Relaxed structures: C6H10O3

Hydrostatic pressure was applied to C6H10O3. The atoms and the lattice relaxed at each pressure.

C6H10O3 (P32), relaxed in r2SCAN+D3(BJ) (our DFT code) (doubtful: two programs disagree under rVV10):
{"group": "P3_2", "cell": {"a": 9.648, "c": 5.897}, "sites": [["C", "3a", 0.0674, 0.2782, 0.3803], ["C", "3a", 0.1038, 0.473, 0.706], ["C", "3a", 0.2561, 0.0814, 0.0799], ["C", "3a", 0.3231, 0.0085, 0.9135], ["C", "3a", 0.4909, 0.1333, 0.8349], ["C", "3a", 0.4914, 0.4743, 0.4811], ["H", "3a", 0.0104, 0.1508, 0.8114], ["H", "3a", 0.092, 0.8433, 0.7726], ["H", "3a", 0.1238, 0.3779, 0.2614], ["H", "3a", 0.1677, 0.5669, 0.5767], ["H", "3a", 0.1756, 0.7038, 0.1252], ["H", "3a", 0.1981, 0.0236, 0.6208], ["H", "3a", 0.2403, 0.1731, 0.9948], ["H", "3a", 0.3352, 0.137, 0.2248], ["H", "3a", 0.5058, 0.2504, 0.8003], ["H", "3a", 0.5291, 0.0914, 0.6886], ["O", "3a", 0.2084, 0.4751, 0.8703], ["O", "3a", 0.4189, 0.4149, 0.6555], ["O", "3a", 0.5546, 0.4041, 0.3585]]}

C6H10O3 (P32), relaxed in rVV10 (our DFT code) (doubtful: two programs disagree under rVV10):
{"group": "P3_2", "cell": {"a": 9.667, "c": 5.865}, "sites": [["C", "3a", 0.0692, 0.2783, 0.3783], ["C", "3a", 0.1038, 0.4734, 0.7079], ["C", "3a", 0.2542, 0.0816, 0.0804], ["C", "3a", 0.3225, 0.0084, 0.9131], ["C", "3a", 0.4901, 0.4724, 0.4824], ["C", "3a", 0.4904, 0.1342, 0.8314], ["H", "3a", 0.0113, 0.1501, 0.8145], ["H", "3a", 0.0896, 0.8419, 0.7723], ["H", "3a", 0.1272, 0.3789, 0.2586], ["H", "3a", 0.1699, 0.5679, 0.5781], ["H", "3a", 0.1743, 0.7031, 0.1316], ["H", "3a", 0.1964, 0.0217, 0.6158], ["H", "3a", 0.2361, 0.1717, 0.9924], ["H", "3a", 0.3341, 0.1399, 0.226], ["H", "3a", 0.5051, 0.2519, 0.7983], ["H", "3a", 0.5285, 0.0928, 0.6824], ["O", "3a", 0.2082, 0.4749, 0.8771], ["O", "3a", 0.4172, 0.4116, 0.6594], ["O", "3a", 0.5534, 0.4015, 0.3566]]}

C6H10O3 (P32), relaxed in optB88-vdW (VASP):
{"group": "P3_2", "cell": {"a": 9.596, "c": 5.875}, "sites": [["C", "3a", 0.0187, 0.3433, 0.2463], ["C", "3a", 0.0558, 0.4574, 0.0451], ["C", "3a", 0.1605, 0.4113, 0.4139], ["C", "3a", 0.1988, 0.0244, 0.4979], ["C", "3a", 0.3154, 0.1773, 0.8156], ["C", "3a", 0.4377, 0.1414, 0.7072], ["H", "3a", 0.0786, 0.1589, 0.1295], ["H", "3a", 0.0878, 0.5781, 0.1056], ["H", "3a", 0.1365, 0.332, 0.5612], ["H", "3a", 0.1576, 0.731, 0.6614], ["H", "3a", 0.1597, 0.4687, 0.9498], ["H", "3a", 0.185, 0.5289, 0.4779], ["H", "3a", 0.2419, 0.1061, 0.3509], ["H", "3a", 0.4606, 0.0456, 0.2592], ["H", "3a", 0.5042, 0.2368, 0.5777], ["H", "3a", 0.506, 0.3685, 0.1309], ["O", "3a", 0.1803, 0.1138, 0.6907], ["O", "3a", 0.3276, 0.2501, 0.9931], ["O", "3a", 0.5425, 0.1426, 0.8758]]}

C6H10O3 (P32), relaxed in r2SCAN+D4 (our DFT code):
{"group": "P3_2", "cell": {"a": 9.676, "c": 5.92}, "sites": [["C", "3a", 0.0666, 0.2792, 0.3806], ["C", "3a", 0.1034, 0.4731, 0.7056], ["C", "3a", 0.2567, 0.0813, 0.0792], ["C", "3a", 0.3241, 0.0088, 0.9137], ["C", "3a", 0.4914, 0.4744, 0.4811], ["C", "3a", 0.4916, 0.1335, 0.8363], ["H", "3a", 0.0104, 0.1516, 0.8098], ["H", "3a", 0.0941, 0.8439, 0.7719], ["H", "3a", 0.1224, 0.3787, 0.2621], ["H", "3a", 0.1668, 0.5668, 0.5768], ["H", "3a", 0.1764, 0.7045, 0.1235], ["H", "3a", 0.1998, 0.0242, 0.6217], ["H", "3a", 0.2411, 0.1727, 0.9943], ["H", "3a", 0.3352, 0.1365, 0.2239], ["H", "3a", 0.5065, 0.2503, 0.8022], ["H", "3a", 0.5301, 0.0921, 0.6907], ["O", "3a", 0.208, 0.475, 0.8686], ["O", "3a", 0.4191, 0.4156, 0.6549], ["O", "3a", 0.5545, 0.4042, 0.3596]]}

C6H10O3 (P32), relaxed in SCAN+rVV10 (VASP):
{"group": "P3_2", "cell": {"a": 9.51, "c": 5.846}, "sites": [["C", "3a", 0.0662, 0.2775, 0.3774], ["C", "3a", 0.1035, 0.4744, 0.707], ["C", "3a", 0.2562, 0.0841, 0.0799], ["C", "3a", 0.3246, 0.0103, 0.9127], ["C", "3a", 0.4902, 0.4716, 0.4838], ["C", "3a", 0.4947, 0.1363, 0.8335], ["H", "3a", 0.0091, 0.1465, 0.8089], ["H", "3a", 0.0903, 0.8431, 0.7698], ["H", "3a", 0.1233, 0.3787, 0.2569], ["H", "3a", 0.1691, 0.5704, 0.5773], ["H", "3a", 0.1723, 0.7017, 0.1281], ["H", "3a", 0.1987, 0.0267, 0.6173], ["H", "3a", 0.2424, 0.1788, 0.9945], ["H", "3a", 0.335, 0.1383, 0.2283], ["H", "3a", 0.5106, 0.2553, 0.7974], ["H", "3a", 0.5342, 0.0927, 0.6877], ["O", "3a", 0.2092, 0.4755, 0.873], ["O", "3a", 0.4174, 0.4122, 0.6617], ["O", "3a", 0.5536, 0.3995, 0.361]]}

C6H10O3 (P32), relaxed in HSE06+D3(BJ) (our DFT code):
{"group": "P3_2", "cell": {"a": 9.763, "c": 5.916}, "sites": [["C", "3a", 0.0666, 0.2797, 0.3818], ["C", "3a", 0.1032, 0.4709, 0.7059], ["C", "3a", 0.2562, 0.0796, 0.0789], ["C", "3a", 0.3231, 0.0078, 0.9146], ["C", "3a", 0.4888, 0.1314, 0.8383], ["C", "3a", 0.493, 0.4776, 0.4805], ["H", "3a", 0.0116, 0.1548, 0.8132], ["H", "3a", 0.0956, 0.8447, 0.7725], ["H", "3a", 0.122, 0.3783, 0.2634], ["H", "3a", 0.165, 0.5635, 0.5767], ["H", "3a", 0.1763, 0.7062, 0.1215], ["H", "3a", 0.2006, 0.0232, 0.6224], ["H", "3a", 0.2377, 0.1676, 0.9921], ["H", "3a", 0.3352, 0.1379, 0.2213], ["H", "3a", 0.5031, 0.2473, 0.8062], ["H", "3a", 0.5262, 0.0919, 0.6902], ["O", "3a", 0.2075, 0.4733, 0.8662], ["O", "3a", 0.4208, 0.4188, 0.6526], ["O", "3a", 0.5547, 0.4086, 0.3581]]}

C6H10O3 (P32), at 2 GPa, relaxed in r2SCAN+D3(BJ) (our DFT code) (doubtful: two programs disagree under rVV10):
{"group": "P3_2", "cell": {"a": 9.239, "c": 5.751}, "sites": [["C", "3a", 0.0689, 0.274, 0.3741], ["C", "3a", 0.1083, 0.4801, 0.709], ["C", "3a", 0.2526, 0.0834, 0.0836], ["C", "3a", 0.3221, 0.0074, 0.9125], ["C", "3a", 0.4849, 0.465, 0.4832], ["C", "3a", 0.4966, 0.1359, 0.8284], ["H", "3a", 0.0114, 0.1402, 0.8086], ["H", "3a", 0.0793, 0.8429, 0.7665], ["H", "3a", 0.1314, 0.378, 0.253], ["H", "3a", 0.1705, 0.6959, 0.1387], ["H", "3a", 0.1767, 0.5783, 0.5774], ["H", "3a", 0.198, 0.0293, 0.6114], ["H", "3a", 0.2424, 0.184, 0.0006], ["H", "3a", 0.3313, 0.1339, 0.237], ["H", "3a", 0.5121, 0.257, 0.7877], ["H", "3a", 0.5351, 0.0885, 0.6815], ["O", "3a", 0.2145, 0.4837, 0.883], ["O", "3a", 0.4112, 0.4028, 0.6633], ["O", "3a", 0.5507, 0.3928, 0.3568]]}

C6H10O3 (P32), at 2 GPa, relaxed in rVV10 (our DFT code) (doubtful: two programs disagree under rVV10):
{"group": "P3_2", "cell": {"a": 9.294, "c": 5.74}, "sites": [["C", "3a", 0.0191, 0.3458, 0.2456], ["C", "3a", 0.0593, 0.4643, 0.0403], ["C", "3a", 0.1653, 0.4157, 0.417], ["C", "3a", 0.1982, 0.0262, 0.4914], ["C", "3a", 0.3137, 0.1824, 0.817], ["C", "3a", 0.4419, 0.1467, 0.7106], ["H", "3a", 0.0769, 0.9203, 0.4521], ["H", "3a", 0.0983, 0.5901, 0.1021], ["H", "3a", 0.1395, 0.3358, 0.57], ["H", "3a", 0.152, 0.7233, 0.6642], ["H", "3a", 0.1637, 0.4711, 0.9408], ["H", "3a", 0.1927, 0.5385, 0.4789], ["H", "3a", 0.2453, 0.1113, 0.3422], ["H", "3a", 0.4696, 0.0454, 0.2529], ["H", "3a", 0.5028, 0.362, 0.1441], ["H", "3a", 0.5123, 0.2451, 0.5788], ["O", "3a", 0.1756, 0.1171, 0.6873], ["O", "3a", 0.3239, 0.2561, 0.9991], ["O", "3a", 0.5477, 0.15, 0.8887]]}

C6H10O3 (P32), at 2 GPa, relaxed in SCAN+rVV10 (VASP):
{"group": "P3_2", "cell": {"a": 9.151, "c": 5.73}, "sites": [["C", "3a", 0.0695, 0.2749, 0.3722], ["C", "3a", 0.1093, 0.4825, 0.7094], ["C", "3a", 0.2519, 0.0828, 0.0833], ["C", "3a", 0.3228, 0.007, 0.912], ["C", "3a", 0.4835, 0.4636, 0.485], ["C", "3a", 0.4987, 0.1368, 0.8277], ["H", "3a", 0.0134, 0.1394, 0.8064], ["H", "3a", 0.0779, 0.8413, 0.764], ["H", "3a", 0.1319, 0.3798, 0.2499], ["H", "3a", 0.1677, 0.6936, 0.1405], ["H", "3a", 0.1789, 0.5825, 0.5781], ["H", "3a", 0.1986, 0.0305, 0.6099], ["H", "3a", 0.2425, 0.1854, 0.0007], ["H", "3a", 0.3302, 0.1324, 0.2389], ["H", "3a", 0.5145, 0.259, 0.786], ["H", "3a", 0.5387, 0.0883, 0.6817], ["O", "3a", 0.2164, 0.4856, 0.8844], ["O", "3a", 0.4099, 0.4013, 0.6675], ["O", "3a", 0.5498, 0.3903, 0.3588]]}

C6H10O3 (P32), at 2 GPa, relaxed in HSE06+D3(BJ) (our DFT code):
{"group": "P3_2", "cell": {"a": 9.327, "c": 5.738}, "sites": [["C", "3a", 0.0197, 0.346, 0.2463], ["C", "3a", 0.0591, 0.4622, 0.0424], ["C", "3a", 0.1641, 0.4144, 0.4159], ["C", "3a", 0.1992, 0.0257, 0.4962], ["C", "3a", 0.3143, 0.1784, 0.8165], ["C", "3a", 0.4406, 0.1429, 0.7098], ["H", "3a", 0.0792, 0.9207, 0.4572], ["H", "3a", 0.0946, 0.5861, 0.1028], ["H", "3a", 0.1386, 0.3348, 0.5673], ["H", "3a", 0.153, 0.726, 0.6632], ["H", "3a", 0.164, 0.4712, 0.9458], ["H", "3a", 0.1917, 0.5358, 0.4782], ["H", "3a", 0.2449, 0.1087, 0.3466], ["H", "3a", 0.4645, 0.0438, 0.2543], ["H", "3a", 0.5027, 0.3652, 0.1371], ["H", "3a", 0.5078, 0.2404, 0.5784], ["O", "3a", 0.1795, 0.1147, 0.6883], ["O", "3a", 0.3254, 0.2514, 0.9956], ["O", "3a", 0.5458, 0.1456, 0.8812]]}

C6H10O3 (P32), at 4 GPa, relaxed in r2SCAN+D3(BJ) (our DFT code):
{"group": "P3_2", "cell": {"a": 8.982, "c": 5.698}, "sites": [["C", "3a", 0.0693, 0.2735, 0.3697], ["C", "3a", 0.1117, 0.4854, 0.7119], ["C", "3a", 0.2496, 0.0833, 0.0835], ["C", "3a", 0.3224, 0.0063, 0.912], ["C", "3a", 0.4797, 0.4588, 0.4853], ["C", "3a", 0.5018, 0.137, 0.8265], ["H", "3a", 0.0137, 0.1336, 0.8009], ["H", "3a", 0.0732, 0.8436, 0.7593], ["H", "3a", 0.1353, 0.3808, 0.2488], ["H", "3a", 0.1667, 0.6915, 0.1474], ["H", "3a", 0.1839, 0.5872, 0.5809], ["H", "3a", 0.2022, 0.0343, 0.6056], ["H", "3a", 0.244, 0.1904, 0.0032], ["H", "3a", 0.3259, 0.1289, 0.2428], ["H", "3a", 0.5183, 0.2607, 0.7815], ["H", "3a", 0.541, 0.0856, 0.6811], ["O", "3a", 0.218, 0.4885, 0.891], ["O", "3a", 0.4051, 0.3947, 0.6677], ["O", "3a", 0.5467, 0.3848, 0.3574]]}

C6H10O3 (P32), at 4 GPa, relaxed in rVV10 (our DFT code):
{"group": "P3_2", "cell": {"a": 9.041, "c": 5.699}, "sites": [["C", "3a", 0.0711, 0.2739, 0.3691], ["C", "3a", 0.1115, 0.4854, 0.7132], ["C", "3a", 0.2483, 0.083, 0.0832], ["C", "3a", 0.3219, 0.006, 0.9118], ["C", "3a", 0.479, 0.4581, 0.486], ["C", "3a", 0.5008, 0.1368, 0.824], ["H", "3a", 0.0147, 0.1339, 0.8024], ["H", "3a", 0.0718, 0.8431, 0.7607], ["H", "3a", 0.139, 0.3817, 0.2487], ["H", "3a", 0.1661, 0.6913, 0.1518], ["H", "3a", 0.1854, 0.5873, 0.5823], ["H", "3a", 0.2012, 0.0319, 0.6019], ["H", "3a", 0.2405, 0.1883, 0.0001], ["H", "3a", 0.325, 0.1312, 0.2429], ["H", "3a", 0.5175, 0.2608, 0.7803], ["H", "3a", 0.5396, 0.0859, 0.6766], ["O", "3a", 0.2176, 0.4882, 0.8957], ["O", "3a", 0.4044, 0.3931, 0.6701], ["O", "3a", 0.5456, 0.3834, 0.3555]]}

C6H10O3 (P32), at 4 GPa, relaxed in SCAN+rVV10 (VASP):
{"group": "P3_2", "cell": {"a": 8.918, "c": 5.68}, "sites": [["C", "3a", 0.0696, 0.274, 0.3683], ["C", "3a", 0.1127, 0.4875, 0.712], ["C", "3a", 0.249, 0.0824, 0.0837], ["C", "3a", 0.3229, 0.0057, 0.9117], ["C", "3a", 0.4783, 0.4578, 0.4863], ["C", "3a", 0.5033, 0.1373, 0.8256], ["H", "3a", 0.0157, 0.1335, 0.7998], ["H", "3a", 0.072, 0.8425, 0.7574], ["H", "3a", 0.1356, 0.3819, 0.246], ["H", "3a", 0.1641, 0.6899, 0.1491], ["H", "3a", 0.186, 0.5905, 0.5811], ["H", "3a", 0.2028, 0.0356, 0.6049], ["H", "3a", 0.2438, 0.191, 0.0038], ["H", "3a", 0.3251, 0.1273, 0.2446], ["H", "3a", 0.5201, 0.262, 0.7801], ["H", "3a", 0.5418, 0.4567, 0.0139], ["O", "3a", 0.2197, 0.4902, 0.8922], ["O", "3a", 0.4038, 0.3934, 0.6708], ["O", "3a", 0.5455, 0.3827, 0.3583]]}

C6H10O3 (P32), at 4 GPa, relaxed in HSE06+D3(BJ) (our DFT code):
{"group": "P3_2", "cell": {"a": 9.051, "c": 5.68}, "sites": [["C", "3a", 0.0704, 0.2744, 0.3709], ["C", "3a", 0.1106, 0.4825, 0.7124], ["C", "3a", 0.2495, 0.0828, 0.0826], ["C", "3a", 0.3216, 0.006, 0.9123], ["C", "3a", 0.4829, 0.4623, 0.4858], ["C", "3a", 0.4992, 0.1358, 0.8277], ["H", "3a", 0.0136, 0.1356, 0.804], ["H", "3a", 0.0747, 0.842, 0.7618], ["H", "3a", 0.1354, 0.3808, 0.2495], ["H", "3a", 0.1663, 0.6934, 0.1454], ["H", "3a", 0.181, 0.5838, 0.5815], ["H", "3a", 0.1999, 0.031, 0.606], ["H", "3a", 0.2413, 0.1867, 0.9991], ["H", "3a", 0.3269, 0.1322, 0.2404], ["H", "3a", 0.5147, 0.2586, 0.7844], ["H", "3a", 0.5375, 0.0864, 0.6795], ["O", "3a", 0.2167, 0.4852, 0.8889], ["O", "3a", 0.4097, 0.399, 0.6681], ["O", "3a", 0.5479, 0.3891, 0.356]]}

C6H10O3 (P32), at 6 GPa, relaxed in r2SCAN+D3(BJ) (our DFT code):
{"group": "P3_2", "cell": {"a": 8.808, "c": 5.646}, "sites": [["C", "3a", 0.0686, 0.2719, 0.3663], ["C", "3a", 0.1141, 0.4895, 0.7131], ["C", "3a", 0.2474, 0.0824, 0.0852], ["C", "3a", 0.3227, 0.0057, 0.9117], ["C", "3a", 0.4751, 0.454, 0.4859], ["C", "3a", 0.5053, 0.138, 0.8249], ["H", "3a", 0.0163, 0.1299, 0.7967], ["H", "3a", 0.0691, 0.845, 0.7541], ["H", "3a", 0.1365, 0.3808, 0.244], ["H", "3a", 0.1642, 0.6889, 0.1531], ["H", "3a", 0.1888, 0.5932, 0.5817], ["H", "3a", 0.205, 0.0393, 0.6027], ["H", "3a", 0.2449, 0.1943, 0.0082], ["H", "3a", 0.3215, 0.1233, 0.2489], ["H", "3a", 0.5226, 0.2636, 0.7776], ["H", "3a", 0.5395, 0.4555, 0.0127], ["O", "3a", 0.2207, 0.4926, 0.8963], ["O", "3a", 0.3991, 0.3881, 0.6697], ["O", "3a", 0.5435, 0.3788, 0.357]]}

C6H10O3 (P32), at 6 GPa, relaxed in rVV10 (our DFT code):
{"group": "P3_2", "cell": {"a": 8.887, "c": 5.632}, "sites": [["C", "3a", 0.0699, 0.2704, 0.3664], ["C", "3a", 0.1137, 0.489, 0.7132], ["C", "3a", 0.2468, 0.0821, 0.0869], ["C", "3a", 0.3217, 0.0055, 0.9115], ["C", "3a", 0.4745, 0.4537, 0.4852], ["C", "3a", 0.5031, 0.1376, 0.8212], ["H", "3a", 0.0171, 0.1314, 0.8018], ["H", "3a", 0.0669, 0.8454, 0.758], ["H", "3a", 0.1397, 0.3788, 0.2431], ["H", "3a", 0.1643, 0.689, 0.1569], ["H", "3a", 0.1898, 0.5921, 0.5808], ["H", "3a", 0.2019, 0.037, 0.6001], ["H", "3a", 0.2417, 0.192, 0.0074], ["H", "3a", 0.3224, 0.1259, 0.2506], ["H", "3a", 0.5204, 0.2634, 0.7758], ["H", "3a", 0.5413, 0.0844, 0.6727], ["O", "3a", 0.2202, 0.4925, 0.9004], ["O", "3a", 0.3979, 0.3866, 0.6707], ["O", "3a", 0.543, 0.3785, 0.3539]]}

C6H10O3 (P32), at 6 GPa, relaxed in SCAN+rVV10 (VASP):
{"group": "P3_2", "cell": {"a": 8.756, "c": 5.633}, "sites": [["C", "3a", 0.0689, 0.2724, 0.3654], ["C", "3a", 0.1148, 0.4911, 0.7131], ["C", "3a", 0.2471, 0.0819, 0.0853], ["C", "3a", 0.3231, 0.0053, 0.9114], ["C", "3a", 0.4741, 0.4532, 0.4867], ["C", "3a", 0.5066, 0.1382, 0.824], ["H", "3a", 0.0177, 0.1297, 0.7956], ["H", "3a", 0.068, 0.8439, 0.7531], ["H", "3a", 0.1367, 0.3816, 0.2418], ["H", "3a", 0.1621, 0.6875, 0.1542], ["H", "3a", 0.1905, 0.596, 0.5818], ["H", "3a", 0.2052, 0.0402, 0.6024], ["H", "3a", 0.2451, 0.1953, 0.0088], ["H", "3a", 0.321, 0.122, 0.2503], ["H", "3a", 0.5243, 0.2648, 0.7762], ["H", "3a", 0.5369, 0.4534, 0.0123], ["O", "3a", 0.2221, 0.494, 0.8971], ["O", "3a", 0.3983, 0.3873, 0.6726], ["O", "3a", 0.5425, 0.3771, 0.3578]]}

C6H10O3 (P32), at 6 GPa, relaxed in HSE06+D3(BJ) (our DFT code):
{"group": "P3_2", "cell": {"a": 8.879, "c": 5.608}, "sites": [["C", "3a", 0.07, 0.2719, 0.3676], ["C", "3a", 0.113, 0.4863, 0.7132], ["C", "3a", 0.2477, 0.0823, 0.0854], ["C", "3a", 0.3214, 0.0053, 0.9119], ["C", "3a", 0.4785, 0.4576, 0.486], ["C", "3a", 0.502, 0.1367, 0.8249], ["H", "3a", 0.0159, 0.1326, 0.803], ["H", "3a", 0.0696, 0.843, 0.7583], ["H", "3a", 0.137, 0.3794, 0.2439], ["H", "3a", 0.1641, 0.6908, 0.1516], ["H", "3a", 0.1859, 0.5893, 0.5809], ["H", "3a", 0.2006, 0.0353, 0.6029], ["H", "3a", 0.2417, 0.1903, 0.0042], ["H", "3a", 0.3244, 0.1283, 0.2473], ["H", "3a", 0.5181, 0.2613, 0.7792], ["H", "3a", 0.5401, 0.0847, 0.676], ["O", "3a", 0.2194, 0.4897, 0.8948], ["O", "3a", 0.4036, 0.3924, 0.6702], ["O", "3a", 0.5453, 0.3837, 0.3552]]}

C6H10O3 (P32), at 8 GPa, relaxed in r2SCAN+D3(BJ) (our DFT code):
{"group": "P3_2", "cell": {"a": 8.662, "c": 5.615}, "sites": [["C", "3a", 0.0679, 0.2712, 0.3636], ["C", "3a", 0.116, 0.4925, 0.7145], ["C", "3a", 0.2449, 0.0815, 0.0856], ["C", "3a", 0.3229, 0.0052, 0.9115], ["C", "3a", 0.4715, 0.4501, 0.4867], ["C", "3a", 0.5085, 0.1388, 0.8241], ["H", "3a", 0.0186, 0.1264, 0.7913], ["H", "3a", 0.066, 0.8464, 0.7493], ["H", "3a", 0.1374, 0.3816, 0.2407], ["H", "3a", 0.1617, 0.687, 0.1578], ["H", "3a", 0.1931, 0.5982, 0.5836], ["H", "3a", 0.2082, 0.0434, 0.6003], ["H", "3a", 0.2452, 0.1976, 0.0117], ["H", "3a", 0.3166, 0.1181, 0.2529], ["H", "3a", 0.5266, 0.2662, 0.775], ["H", "3a", 0.5349, 0.4523, 0.0122], ["O", "3a", 0.2226, 0.495, 0.9006], ["O", "3a", 0.3943, 0.3827, 0.6714], ["O", "3a", 0.5406, 0.3737, 0.357]]}

C6H10O3 (P32), at 8 GPa, relaxed in rVV10 (our DFT code):
{"group": "P3_2", "cell": {"a": 8.716, "c": 5.639}, "sites": [["C", "3a", 0.0686, 0.2703, 0.3643], ["C", "3a", 0.1157, 0.4927, 0.7146], ["C", "3a", 0.244, 0.0813, 0.0858], ["C", "3a", 0.3226, 0.0053, 0.9115], ["C", "3a", 0.4709, 0.4494, 0.4864], ["C", "3a", 0.5078, 0.1388, 0.822], ["H", "3a", 0.0194, 0.1263, 0.7917], ["H", "3a", 0.0645, 0.8465, 0.7517], ["H", "3a", 0.1393, 0.3805, 0.2408], ["H", "3a", 0.1614, 0.6865, 0.1599], ["H", "3a", 0.194, 0.5983, 0.5838], ["H", "3a", 0.2065, 0.0425, 0.5995], ["H", "3a", 0.2434, 0.1968, 0.0109], ["H", "3a", 0.3155, 0.1187, 0.2537], ["H", "3a", 0.5264, 0.2666, 0.7741], ["H", "3a", 0.5363, 0.4536, 0.0089], ["O", "3a", 0.2227, 0.4955, 0.9028], ["O", "3a", 0.3942, 0.3814, 0.6724], ["O", "3a", 0.5394, 0.3721, 0.3548]]}

C6H10O3 (P32), at 8 GPa, relaxed in optB88-vdW (VASP):
{"group": "P3_2", "cell": {"a": 8.694, "c": 5.624}, "sites": [["C", "3a", 0.0153, 0.3437, 0.2445], ["C", "3a", 0.0626, 0.4647, 0.0302], ["C", "3a", 0.1694, 0.4219, 0.4198], ["C", "3a", 0.1948, 0.0364, 0.4881], ["C", "3a", 0.3121, 0.196, 0.82], ["C", "3a", 0.4496, 0.1601, 0.7142], ["H", "3a", 0.0669, 0.9272, 0.4393], ["H", "3a", 0.1149, 0.6021, 0.0848], ["H", "3a", 0.134, 0.3497, 0.5877], ["H", "3a", 0.1363, 0.7141, 0.6789], ["H", "3a", 0.1693, 0.4598, 0.9327], ["H", "3a", 0.2059, 0.5592, 0.459], ["H", "3a", 0.2514, 0.1321, 0.3424], ["H", "3a", 0.4727, 0.0478, 0.2399], ["H", "3a", 0.4934, 0.3533, 0.1599], ["H", "3a", 0.5282, 0.2662, 0.5834], ["O", "3a", 0.166, 0.1271, 0.6888], ["O", "3a", 0.321, 0.273, 0.0067], ["O", "3a", 0.5562, 0.162, 0.9028]]}

C6H10O3 (P32), at 8 GPa, relaxed in r2SCAN+D4 (our DFT code):
{"group": "P3_2", "cell": {"a": 8.673, "c": 5.619}, "sites": [["C", "3a", 0.0157, 0.3438, 0.2449], ["C", "3a", 0.0619, 0.4634, 0.0305], ["C", "3a", 0.1699, 0.4216, 0.4186], ["C", "3a", 0.1947, 0.0363, 0.491], ["C", "3a", 0.312, 0.1946, 0.82], ["C", "3a", 0.4493, 0.1588, 0.7145], ["H", "3a", 0.0676, 0.9271, 0.4417], ["H", "3a", 0.1133, 0.6005, 0.083], ["H", "3a", 0.1351, 0.3498, 0.5856], ["H", "3a", 0.136, 0.7144, 0.6777], ["H", "3a", 0.1683, 0.4588, 0.9336], ["H", "3a", 0.2069, 0.5585, 0.4582], ["H", "3a", 0.2508, 0.1316, 0.3459], ["H", "3a", 0.4709, 0.0485, 0.2413], ["H", "3a", 0.4951, 0.3537, 0.1574], ["H", "3a", 0.5261, 0.2644, 0.5836], ["O", "3a", 0.1666, 0.1257, 0.6905], ["O", "3a", 0.3217, 0.2715, 0.0047], ["O", "3a", 0.5558, 0.1613, 0.9003]]}

C6H10O3 (P32), at 8 GPa, relaxed in SCAN+rVV10 (VASP):
{"group": "P3_2", "cell": {"a": 8.618, "c": 5.606}, "sites": [["C", "3a", 0.0681, 0.2716, 0.3629], ["C", "3a", 0.1165, 0.4936, 0.7145], ["C", "3a", 0.2447, 0.0814, 0.0855], ["C", "3a", 0.3233, 0.0051, 0.9112], ["C", "3a", 0.471, 0.4498, 0.4874], ["C", "3a", 0.5096, 0.1392, 0.8234], ["H", "3a", 0.0195, 0.1259, 0.7904], ["H", "3a", 0.0652, 0.8451, 0.7483], ["H", "3a", 0.1372, 0.3823, 0.2387], ["H", "3a", 0.1591, 0.6862, 0.1588], ["H", "3a", 0.1947, 0.6004, 0.5838], ["H", "3a", 0.208, 0.0443, 0.6002], ["H", "3a", 0.2453, 0.1986, 0.0118], ["H", "3a", 0.3163, 0.1174, 0.2537], ["H", "3a", 0.5283, 0.2675, 0.7739], ["H", "3a", 0.5327, 0.4504, 0.0121], ["O", "3a", 0.2235, 0.4955, 0.9013], ["O", "3a", 0.3941, 0.3824, 0.6741], ["O", "3a", 0.5399, 0.3723, 0.3579]]}

C6H10O3 (P32), at 8 GPa, relaxed in HSE06+D3(BJ) (our DFT code):
{"group": "P3_2", "cell": {"a": 8.702, "c": 5.598}, "sites": [["C", "3a", 0.0688, 0.2715, 0.3651], ["C", "3a", 0.1152, 0.4904, 0.7147], ["C", "3a", 0.2452, 0.0815, 0.085], ["C", "3a", 0.3223, 0.0049, 0.9119], ["C", "3a", 0.4741, 0.4526, 0.4869], ["C", "3a", 0.5066, 0.1379, 0.825], ["H", "3a", 0.0184, 0.1279, 0.7941], ["H", "3a", 0.0665, 0.845, 0.7522], ["H", "3a", 0.1378, 0.3811, 0.2415], ["H", "3a", 0.1617, 0.688, 0.1558], ["H", "3a", 0.1905, 0.5958, 0.5834], ["H", "3a", 0.2058, 0.0409, 0.6011], ["H", "3a", 0.2434, 0.1951, 0.008], ["H", "3a", 0.3181, 0.1216, 0.2515], ["H", "3a", 0.5236, 0.2646, 0.7771], ["H", "3a", 0.5383, 0.4549, 0.0108], ["O", "3a", 0.2219, 0.4932, 0.8984], ["O", "3a", 0.3984, 0.3861, 0.6716], ["O", "3a", 0.5416, 0.3771, 0.3557]]}
